Relaxed structures: ScAu5

Films of ScAu5 with (010) faces were cut to different thicknesses. Each has the bulk's composition, and bare surfaces. The in-plane lattice was held at the bulk's, and all atoms relaxed.

The (010) surface of ScAu5 (C2/m), 4.1 Å film, relaxed in PBEsol:
12
Lattice="5.8118 0.0015 0 -2.7278 8.7889 0 0 0 15.0336" pbc="T T F"
Au 4.403 1.392 6.386
Au -1.319 7.399 6.386
Au 1.382 1.575 6.504
Au 1.702 7.215 6.504
Sc -1.364 4.394 6.709
Au 1.542 4.395 6.678
Sc 0 0 8.325
Au 2.906 0.001 8.356
Au 3.066 2.821 8.529
Au 0.018 5.97 8.529
Au 0.045 3.004 8.648
Au 3.039 5.786 8.648

The (010) surface of ScAu5 (C2/m), 6.1 Å film, relaxed in PBEsol:
18
Lattice="5.8118 0.0015 0 -2.7278 8.7889 0 0 0 17.0672" pbc="T T F"
Au 4.392 1.368 6.529
Au 1.432 1.518 6.535
Sc -1.364 4.394 6.542
Au 1.542 4.395 6.542
Au 1.652 7.272 6.535
Au -1.308 7.423 6.529
Sc 0 0 8.534
Au 2.906 0.001 8.534
Au 3.024 2.948 8.534
Au 0.021 2.977 8.534
Au 0.06 5.843 8.534
Au 3.063 5.814 8.534
Au 4.392 1.368 10.538
Au 1.432 1.518 10.532
Sc -1.364 4.394 10.526
Au 1.542 4.395 10.525
Au 1.652 7.272 10.532
Au -1.308 7.423 10.538

The (010) surface of ScAu5 (C2/m), 8.1 Å film, relaxed in PBEsol:
24
Lattice="5.8118 0.0015 0 -2.7278 8.7889 0 0 0 19.1008" pbc="T T F"
Au 4.376 1.396 6.549
Au 1.444 1.489 6.536
Au 1.542 4.395 6.542
Au 1.64 7.301 6.536
Au -1.292 7.394 6.549
Sc -1.364 4.394 6.563
Sc 0 0 8.497
Au 0.032 2.949 8.541
Au 3 2.952 8.527
Au 0.084 5.839 8.527
Au 3.052 5.841 8.541
Au 2.906 0.001 8.587
Au 1.542 4.395 10.514
Au 1.448 1.444 10.574
Au 4.416 1.447 10.56
Sc -1.364 4.394 10.603
Au -1.332 7.344 10.56
Au 1.636 7.346 10.574
Sc 0 0 12.538
Au 2.906 0.001 12.559
Au 3.004 2.907 12.565
Au 0.072 3 12.552
Au 3.012 5.791 12.552
Au 0.08 5.884 12.565
